Relaxed structures: Sn4Si3C

Biaxial strain was applied to Sn4Si3C in the (0001) plane. Positive strain is tensile. Indices refer to the conventional cell of the ordered crystal (P3m1). The atoms and the rest of the lattice relaxed, so that the only stress is the imposed one.

Sn4Si3C (P3m1), relaxed in GAM (VASP):
{"group": "P3m1", "cell": {"a": 4.131, "c": 13.69}, "sites": [["C", "1a", 0, 0, 0.0391], ["Si", "1c", "2/3", "1/3", 0.2754], ["Si", "1c", "2/3", "1/3", 0.4457], ["Si", "1c", "2/3", "1/3", 0.7985], ["Sn", "1a", 0, 0, 0.2026], ["Sn", "1a", 0, 0, 0.5169], ["Sn", "1a", 0, 0, 0.7299], ["Sn", "1c", "2/3", "1/3", 0.992]]}

Sn4Si3C (P3m1), relaxed in LDA (CP2K):
{"group": "P3m1", "cell": {"a": 4.004, "c": 13.317}, "sites": [["C", "1a", 0, 0, 0.0371], ["Si", "1c", "2/3", "1/3", 0.2743], ["Si", "1c", "2/3", "1/3", 0.4487], ["Si", "1c", "2/3", "1/3", 0.7985], ["Sn", "1a", 0, 0, 0.2007], ["Sn", "1a", 0, 0, 0.5207], ["Sn", "1a", 0, 0, 0.7284], ["Sn", "1c", "2/3", "1/3", 0.9918]]}

Sn4Si3C (P3m1), +0.75% biaxial strain in the (0001) plane, relaxed in r2SCAN (our DFT code):
{"group": "P3m1", "cell": {"a": 4.109, "c": 13.509}, "sites": [["C", "1a", 0, 0, 0.0371], ["Si", "1c", "2/3", "1/3", 0.2744], ["Si", "1c", "2/3", "1/3", 0.448], ["Si", "1c", "2/3", "1/3", 0.7981], ["Sn", "1a", 0, 0, 0.2013], ["Sn", "1a", 0, 0, 0.5194], ["Sn", "1a", 0, 0, 0.7291], ["Sn", "1c", "2/3", "1/3", 0.9926]]}

Sn4Si3C (P3m1), +0.75% biaxial strain in the (0001) plane, relaxed in PBEsol (our DFT code):
{"group": "P3m1", "cell": {"a": 4.089, "c": 13.465}, "sites": [["C", "1a", 0, 0, 0.0364], ["Si", "1c", "2/3", "1/3", 0.2741], ["Si", "1c", "2/3", "1/3", 0.4479], ["Si", "1c", "2/3", "1/3", 0.7987], ["Sn", "1a", 0, 0, 0.2005], ["Sn", "1a", 0, 0, 0.5199], ["Sn", "1a", 0, 0, 0.7291], ["Sn", "1c", "2/3", "1/3", 0.9933]]}

Sn4Si3C (P3m1), +0.75% biaxial strain in the (0001) plane, relaxed in GAM (VASP):
{"group": "P3m1", "cell": {"a": 4.162, "c": 13.658}, "sites": [["C", "1a", 0, 0, 0.0391], ["Si", "1c", "2/3", "1/3", 0.2751], ["Si", "1c", "2/3", "1/3", 0.4461], ["Si", "1c", "2/3", "1/3", 0.7979], ["Sn", "1a", 0, 0, 0.203], ["Sn", "1a", 0, 0, 0.5165], ["Sn", "1a", 0, 0, 0.7303], ["Sn", "1c", "2/3", "1/3", 0.992]]}

Sn4Si3C (P3m1), +0.75% biaxial strain in the (0001) plane, relaxed in HSE06 (our DFT code):
{"group": "P3m1", "cell": {"a": 4.099, "c": 13.47}, "sites": [["C", "1a", 0, 0, 0.0371], ["Si", "1c", "2/3", "1/3", 0.2741], ["Si", "1c", "2/3", "1/3", 0.4484], ["Si", "1c", "2/3", "1/3", 0.7981], ["Sn", "1a", 0, 0, 0.2015], ["Sn", "1a", 0, 0, 0.5192], ["Sn", "1a", 0, 0, 0.729], ["Sn", "1c", "2/3", "1/3", 0.9927]]}

Sn4Si3C (P3m1), +1.5% biaxial strain in the (0001) plane, relaxed in r2SCAN (our DFT code):
{"group": "P3m1", "cell": {"a": 4.139, "c": 13.474}, "sites": [["C", "1a", 0, 0, 0.037], ["Si", "1c", "2/3", "1/3", 0.2742], ["Si", "1c", "2/3", "1/3", 0.4485], ["Si", "1c", "2/3", "1/3", 0.7975], ["Sn", "1a", 0, 0, 0.2017], ["Sn", "1a", 0, 0, 0.519], ["Sn", "1a", 0, 0, 0.7295], ["Sn", "1c", "2/3", "1/3", 0.9926]]}

Sn4Si3C (P3m1), +1.5% biaxial strain in the (0001) plane, relaxed in PBEsol (our DFT code):
{"group": "P3m1", "cell": {"a": 4.119, "c": 13.424}, "sites": [["C", "1a", 0, 0, 0.0363], ["Si", "1c", "2/3", "1/3", 0.2738], ["Si", "1c", "2/3", "1/3", 0.4484], ["Si", "1c", "2/3", "1/3", 0.7981], ["Sn", "1a", 0, 0, 0.201], ["Sn", "1a", 0, 0, 0.5194], ["Sn", "1a", 0, 0, 0.7296], ["Sn", "1c", "2/3", "1/3", 0.9934]]}

Sn4Si3C (P3m1), +1.5% biaxial strain in the (0001) plane, relaxed in GAM (VASP):
{"group": "P3m1", "cell": {"a": 4.193, "c": 13.63}, "sites": [["C", "1a", 0, 0, 0.0391], ["Si", "1c", "2/3", "1/3", 0.2749], ["Si", "1c", "2/3", "1/3", 0.4465], ["Si", "1c", "2/3", "1/3", 0.7974], ["Sn", "1a", 0, 0, 0.2034], ["Sn", "1a", 0, 0, 0.5161], ["Sn", "1a", 0, 0, 0.7306], ["Sn", "1c", "2/3", "1/3", 0.9919]]}

Sn4Si3C (P3m1), +1.5% biaxial strain in the (0001) plane, relaxed in HSE06 (our DFT code):
{"group": "P3m1", "cell": {"a": 4.129, "c": 13.433}, "sites": [["C", "1a", 0, 0, 0.037], ["Si", "1c", "2/3", "1/3", 0.2738], ["Si", "1c", "2/3", "1/3", 0.4489], ["Si", "1c", "2/3", "1/3", 0.7975], ["Sn", "1a", 0, 0, 0.2019], ["Sn", "1a", 0, 0, 0.5188], ["Sn", "1a", 0, 0, 0.7294], ["Sn", "1c", "2/3", "1/3", 0.9928]]}

Sn4Si3C (P3m1), +2.25% biaxial strain in the (0001) plane, relaxed in r2SCAN (our DFT code):
{"group": "P3m1", "cell": {"a": 4.17, "c": 13.441}, "sites": [["C", "1a", 0, 0, 0.037], ["Si", "1c", "2/3", "1/3", 0.2739], ["Si", "1c", "2/3", "1/3", 0.4489], ["Si", "1c", "2/3", "1/3", 0.7969], ["Sn", "1a", 0, 0, 0.2021], ["Sn", "1a", 0, 0, 0.5186], ["Sn", "1a", 0, 0, 0.7299], ["Sn", "1c", "2/3", "1/3", 0.9927]]}

Sn4Si3C (P3m1), +2.25% biaxial strain in the (0001) plane, relaxed in PBEsol (our DFT code):
{"group": "P3m1", "cell": {"a": 4.15, "c": 13.386}, "sites": [["C", "1a", 0, 0, 0.0362], ["Si", "1c", "2/3", "1/3", 0.2736], ["Si", "1c", "2/3", "1/3", 0.4488], ["Si", "1c", "2/3", "1/3", 0.7975], ["Sn", "1a", 0, 0, 0.2015], ["Sn", "1a", 0, 0, 0.519], ["Sn", "1a", 0, 0, 0.73], ["Sn", "1c", "2/3", "1/3", 0.9935]]}

Sn4Si3C (P3m1), +2.25% biaxial strain in the (0001) plane, relaxed in GAM (VASP):
{"group": "P3m1", "cell": {"a": 4.224, "c": 13.604}, "sites": [["C", "1a", 0, 0, 0.0391], ["Si", "1c", "2/3", "1/3", 0.2747], ["Si", "1c", "2/3", "1/3", 0.4469], ["Si", "1c", "2/3", "1/3", 0.7969], ["Sn", "1a", 0, 0, 0.2038], ["Sn", "1a", 0, 0, 0.5158], ["Sn", "1a", 0, 0, 0.731], ["Sn", "1c", "2/3", "1/3", 0.9919]]}

Sn4Si3C (P3m1), +2.25% biaxial strain in the (0001) plane, relaxed in HSE06 (our DFT code):
{"group": "P3m1", "cell": {"a": 4.16, "c": 13.399}, "sites": [["C", "1a", 0, 0, 0.0369], ["Si", "1c", "2/3", "1/3", 0.2736], ["Si", "1c", "2/3", "1/3", 0.4493], ["Si", "1c", "2/3", "1/3", 0.7969], ["Sn", "1a", 0, 0, 0.2022], ["Sn", "1a", 0, 0, 0.5184], ["Sn", "1a", 0, 0, 0.7299], ["Sn", "1c", "2/3", "1/3", 0.9928]]}

Sn4Si3C (P3m1), +2.25% biaxial strain in the (0001) plane, relaxed in LDA (CP2K):
{"group": "P3m1", "cell": {"a": 4.095, "c": 13.211}, "sites": [["C", "1a", 0, 0, 0.037], ["Si", "1c", "2/3", "1/3", 0.2735], ["Si", "1c", "2/3", "1/3", 0.45], ["Si", "1c", "2/3", "1/3", 0.7967], ["Sn", "1a", 0, 0, 0.2019], ["Sn", "1a", 0, 0, 0.5195], ["Sn", "1a", 0, 0, 0.7295], ["Sn", "1c", "2/3", "1/3", 0.9919]]}

Sn4Si3C (P3m1), +2.25% biaxial strain in the (0001) plane, other dimensions held, relaxed in r2SCAN (our DFT code):
{"group": "P3m1", "cell": {"a": 4.17, "c": 13.546}, "sites": [["C", "1a", 0, 0, 0.0375], ["Si", "1c", "2/3", "1/3", 0.2741], ["Si", "1c", "2/3", "1/3", 0.4484], ["Si", "1c", "2/3", "1/3", 0.7972], ["Sn", "1a", 0, 0, 0.2019], ["Sn", "1a", 0, 0, 0.5186], ["Sn", "1a", 0, 0, 0.7296], ["Sn", "1c", "2/3", "1/3", 0.9926]]}

Sn4Si3C (P3m1), +2.25% biaxial strain in the (0001) plane, other dimensions held, relaxed in PBEsol (our DFT code):
{"group": "P3m1", "cell": {"a": 4.15, "c": 13.506}, "sites": [["C", "1a", 0, 0, 0.0369], ["Si", "1c", "2/3", "1/3", 0.2737], ["Si", "1c", "2/3", "1/3", 0.4482], ["Si", "1c", "2/3", "1/3", 0.7979], ["Sn", "1a", 0, 0, 0.2012], ["Sn", "1a", 0, 0, 0.519], ["Sn", "1a", 0, 0, 0.7297], ["Sn", "1c", "2/3", "1/3", 0.9934]]}

Sn4Si3C (P3m1), +2.25% biaxial strain in the (0001) plane, other dimensions held, relaxed in GAM (VASP):
{"group": "P3m1", "cell": {"a": 4.224, "c": 13.69}, "sites": [["C", "1a", 0, 0, 0.0395], ["Si", "1c", "2/3", "1/3", 0.2749], ["Si", "1c", "2/3", "1/3", 0.4464], ["Si", "1c", "2/3", "1/3", 0.7971], ["Sn", "1a", 0, 0, 0.2037], ["Sn", "1a", 0, 0, 0.5157], ["Sn", "1a", 0, 0, 0.7308], ["Sn", "1c", "2/3", "1/3", 0.9919]]}

Sn4Si3C (P3m1), +2.25% biaxial strain in the (0001) plane, other dimensions held, relaxed in HSE06 (our DFT code):
{"group": "P3m1", "cell": {"a": 4.16, "c": 13.508}, "sites": [["C", "1a", 0, 0, 0.0375], ["Si", "1c", "2/3", "1/3", 0.2737], ["Si", "1c", "2/3", "1/3", 0.4488], ["Si", "1c", "2/3", "1/3", 0.7972], ["Sn", "1a", 0, 0, 0.202], ["Sn", "1a", 0, 0, 0.5184], ["Sn", "1a", 0, 0, 0.7295], ["Sn", "1c", "2/3", "1/3", 0.9928]]}
